Crystal record: BaMn4InO7 (F-43m)

This crystal was built from BaFe4InO7 (F-43m) by replacing Fe by Mn.

Structure relaxed by r2SCAN in the program VASP. Relaxed separately: PBEsol (Quantum ESPRESSO) and the machine-learned potential MACE-MPA-0.

Computing times, on virtual CPUs of a shared Intel Xeon server
Method | k-points | One run
r2SCAN (VASP) | 6×6×6 | not given
PBEsol (Quantum ESPRESSO) | 6×6×6 | 2.5 min on 8 CPUs
MACE-MPA-0 | n/a | under 1 s on 1 CPU
PBEsol+DMFT (w2dynamics) | 8×8×8 | not given
One run is the wall time to compute the 13-atom cell from scratch, at fixed geometry with those k-points, plus any analysis of its bands, orbitals and charges, which differs between methods. DMFT's k-points and times are for primitive cells, which can have fewer atoms, and one run covers its bands and all the iterations of its loop.

A machine-learned potential finds that this structure, once disturbed, distorts and gains at least 15 meV per atom. r2SCAN tends to overstate a metal's moments. r2SCAN often misses the gap of magnetic compounds like this one. The formation energy's elemental references include antiferromagnetic fcc Mn. The density of states is a broadened average over interpolated bands, and can be 20% or more from the value at the Fermi level itself. The spins were started parallel, and another order may lie lower.

data_BaMn4InO7
_symmetry_space_group_name_H-M 'F-43m'
_symmetry_Int_Tables_number 216
_cell_length_a 9.019
_cell_length_b 9.019
_cell_length_c 9.019
_cell_angle_alpha 90
_cell_angle_beta 90
_cell_angle_gamma 90
loop_
_atom_site_label
_atom_site_fract_x
_atom_site_fract_y
_atom_site_fract_z
O1 0 0 0.5
O2 0.0061 0.25 0.25
Mn1 0.1263 0.1263 0.6263
In1 0.25 0.25 0.25
Ba1 0 0 0

Formation energy (eV/atom): r2SCAN gives −2.061, PBEsol gives −1.637
Spin moment per atom (μB): r2SCAN gives 1.46, PBEsol gives 1.31
Volume per atom (Å³): r2SCAN gives 14.11, PBEsol gives 13.36, MACE-MPA-0 gives 15.18
Density of states within 0.4 eV of E_F (states/eV per atom): r2SCAN gives 0.25, PBEsol gives 0.32

It has no band gap in r2SCAN, and the states at the Fermi level are mainly Mn d and O p. The hybrid HSE06 in the program VASP has no result, as it failed a test of convergence. Dynamical mean-field theory (PBEsol+DMFT in w2dynamics; U = 6.8 eV and J = 0.76 eV on Mn d; a static U of 8 eV on O p) describes the paramagnet at 600 K. Such results depend on U and J, and some true Mott insulators stay metals. The paramagnet is a bad metal with frozen moments, and no quasiparticles at the Fermi level. It has unscreened d moments of up to 4.5 μB.

At 0 K, MACE-MPA-0 finds it unstable, with imaginary vibration at the zone centre (down to 98i cm⁻¹).